Relaxed structures: BaIrIn4

In BaIrIn4, a fraction x of the In atoms was replaced by Al. Every composition used one cell of 12 atoms with 8 of these sites, and the atoms and the lattice relaxed.

BaIrIn4 (Pmma), relaxed in r2SCAN:
{"group": "Pmma", "cell": {"a": 8.678, "b": 4.432, "c": 7.994}, "sites": [["Ba", "2e", 0.25, 0, 0.3944], ["In", "2a", 0, 0, 0], ["In", "2f", 0.25, 0.5, 0.056], ["In", "4j", 0.0698, 0.5, 0.7046], ["Ir", "2e", 0.25, 0, 0.8178]]}

BaIrIn4 (Pmma), relaxed in PBEsol:
{"group": "Pmma", "cell": {"a": 8.6, "b": 4.391, "c": 7.857}, "sites": [["Ba", "2e", 0.25, 0, 0.3912], ["In", "2a", 0, 0, 0], ["In", "2f", 0.25, 0.5, 0.0548], ["In", "4j", 0.0682, 0.5, 0.6988], ["Ir", "2e", 0.25, 0, 0.8128]]}

BaIrIn4 (Pmma), relaxed in HSE06:
{"group": "Pmma", "cell": {"a": 8.692, "b": 4.416, "c": 7.955}, "sites": [["Ba", "2e", 0.25, 0, 0.3946], ["In", "2a", 0, 0, 0], ["In", "2f", 0.25, 0.5, 0.0557], ["In", "4j", 0.0694, 0.5, 0.7037], ["Ir", "2e", 0.25, 0, 0.8186]]}

BaIrIn4 (Pmma), relaxed in HISS:
{"group": "Pmma", "cell": {"a": 8.655, "b": 4.4, "c": 7.926}, "sites": [["Ba", "2e", 0.25, 0, 0.3946], ["In", "2a", 0, 0, 0], ["In", "2f", 0.25, 0.5, 0.0549], ["In", "4j", 0.0697, 0.5, 0.7045], ["Ir", "2e", 0.25, 0, 0.8194]]}

Ba2Ir2AlIn7 (P2/m), relaxed in PBEsol:
{"group": "P2/m", "cell": {"a": 7.805, "b": 4.412, "c": 8.406, "beta": 91.18}, "sites": [["Al", "1a", 0, 0, 0], ["Ba", "2m", 0.395, 0, 0.7519], ["In", "1c", 0, 0, 0.5], ["In", "2n", 0.0602, 0.5, 0.76], ["In", "2n", 0.2935, 0.5, 0.062], ["In", "2n", 0.2952, 0.5, 0.4295], ["Ir", "2m", 0.1742, 0, 0.2383]]}

Ba2Ir2AlIn7 (P2/m), relaxed in HSE06:
{"group": "P2/m", "cell": {"a": 7.908, "b": 4.447, "c": 8.465, "beta": 91.17}, "sites": [["Al", "1a", 0, 0, 0], ["Ba", "2m", 0.3974, 0, 0.7517], ["In", "1c", 0, 0, 0.5], ["In", "2n", 0.0606, 0.5, 0.7603], ["In", "2n", 0.2892, 0.5, 0.0631], ["In", "2n", 0.2906, 0.5, 0.4275], ["Ir", "2m", 0.1686, 0, 0.2375]]}

Ba2Ir2AlIn7 (P2/m), relaxed in HISS:
{"group": "P2/m", "cell": {"a": 7.88, "b": 4.43, "c": 8.436, "beta": 91.23}, "sites": [["Al", "1a", 0, 0, 0], ["Ba", "2m", 0.3975, 0, 0.7516], ["In", "1c", 0, 0, 0.5], ["In", "2n", 0.0601, 0.5, 0.7601], ["In", "2n", 0.2879, 0.5, 0.0632], ["In", "2n", 0.2897, 0.5, 0.4271], ["Ir", "2m", 0.1678, 0, 0.2378]]}

BaIrAl2In2 (Pmc21), relaxed in PBEsol:
{"group": "Pmc2_1", "cell": {"a": 4.155, "b": 7.674, "c": 8.605}, "sites": [["Al", "2b", 0.5, 0.0211, 0.2424], ["Al", "2b", 0.5, 0.2969, 0.5865], ["Ba", "2a", 0, 0.3748, 0.2619], ["In", "2a", 0, 0.0045, 0.9877], ["In", "2b", 0.5, 0.3134, 0.9388], ["Ir", "2a", 0, 0.1893, 0.7327]]}

BaIrAl2In2 (Pmc21), relaxed in HSE06:
{"group": "Pmc2_1", "cell": {"a": 4.174, "b": 7.753, "c": 8.69}, "sites": [["Al", "2b", 0.5, 0.0214, 0.242], ["Al", "2b", 0.5, 0.2914, 0.5892], ["Ba", "2a", 0, 0.3774, 0.2617], ["In", "2a", 0, 0.0027, 0.9868], ["In", "2b", 0.5, 0.3081, 0.9375], ["Ir", "2a", 0, 0.1837, 0.7328]]}

BaIrAl2In2 (Pmc21), relaxed in HISS:
{"group": "Pmc2_1", "cell": {"a": 4.172, "b": 7.725, "c": 8.648}, "sites": [["Al", "2b", 0.5, 0.0209, 0.2417], ["Al", "2b", 0.5, 0.2911, 0.5899], ["Ba", "2a", 0, 0.3778, 0.2616], ["In", "2a", 0, 0.0024, 0.9866], ["In", "2b", 0.5, 0.3064, 0.9372], ["Ir", "2a", 0, 0.1833, 0.7329]]}

Ba2Ir2Al7In (P2/m), relaxed in PBEsol:
{"group": "P2/m", "cell": {"a": 7.656, "b": 4.119, "c": 8.187, "beta": 93.64}, "sites": [["Al", "1a", 0, 0, 0], ["Al", "2n", 0.038, 0.5, 0.7649], ["Al", "2n", 0.2671, 0.5, 0.0696], ["Al", "2n", 0.2971, 0.5, 0.415], ["Ba", "2m", 0.3862, 0, 0.7587], ["In", "1c", 0, 0, 0.5], ["Ir", "2m", 0.1837, 0, 0.2453]]}

Ba2Ir2Al7In (P2/m), relaxed in HSE06:
{"group": "P2/m", "cell": {"a": 7.753, "b": 4.13, "c": 8.251, "beta": 93.46}, "sites": [["Al", "1a", 0, 0, 0], ["Al", "2n", 0.0401, 0.5, 0.766], ["Al", "2n", 0.2613, 0.5, 0.0698], ["Al", "2n", 0.2877, 0.5, 0.4108], ["Ba", "2m", 0.3899, 0, 0.7565], ["In", "1c", 0, 0, 0.5], ["Ir", "2m", 0.1774, 0, 0.2438]]}

Ba2Ir2Al7In (P2/m), relaxed in HISS:
{"group": "P2/m", "cell": {"a": 7.735, "b": 4.122, "c": 8.228, "beta": 93.38}, "sites": [["Al", "1a", 0, 0, 0], ["Al", "2n", 0.04, 0.5, 0.7656], ["Al", "2n", 0.2603, 0.5, 0.0701], ["Al", "2n", 0.2864, 0.5, 0.4105], ["Ba", "2m", 0.39, 0, 0.7565], ["In", "1c", 0, 0, 0.5], ["Ir", "2m", 0.1763, 0, 0.2436]]}

BaIrAl4 (Pmma), relaxed in PBEsol:
{"group": "Pmma", "cell": {"a": 7.951, "b": 4.134, "c": 7.602}, "sites": [["Al", "2a", 0, 0, 0], ["Al", "2f", 0.25, 0.5, 0.0519], ["Al", "4j", 0.072, 0.5, 0.7339], ["Ba", "2e", 0.25, 0, 0.3942], ["Ir", "2e", 0.25, 0, 0.8292]]}

BaIrAl4 (Pmma), relaxed in HSE06:
{"group": "Pmma", "cell": {"a": 7.975, "b": 4.163, "c": 7.703}, "sites": [["Al", "2a", 0, 0, 0], ["Al", "2f", 0.25, 0.5, 0.0539], ["Al", "4j", 0.0742, 0.5, 0.7423], ["Ba", "2e", 0.25, 0, 0.3973], ["Ir", "2e", 0.25, 0, 0.8353]]}

BaIrAl4 (Pmma), relaxed in HISS:
{"group": "Pmma", "cell": {"a": 7.947, "b": 4.162, "c": 7.689}, "sites": [["Al", "2a", 0, 0, 0], ["Al", "2f", 0.25, 0.5, 0.0534], ["Al", "4j", 0.0748, 0.5, 0.7436], ["Ba", "2e", 0.25, 0, 0.397], ["Ir", "2e", 0.25, 0, 0.836]]}
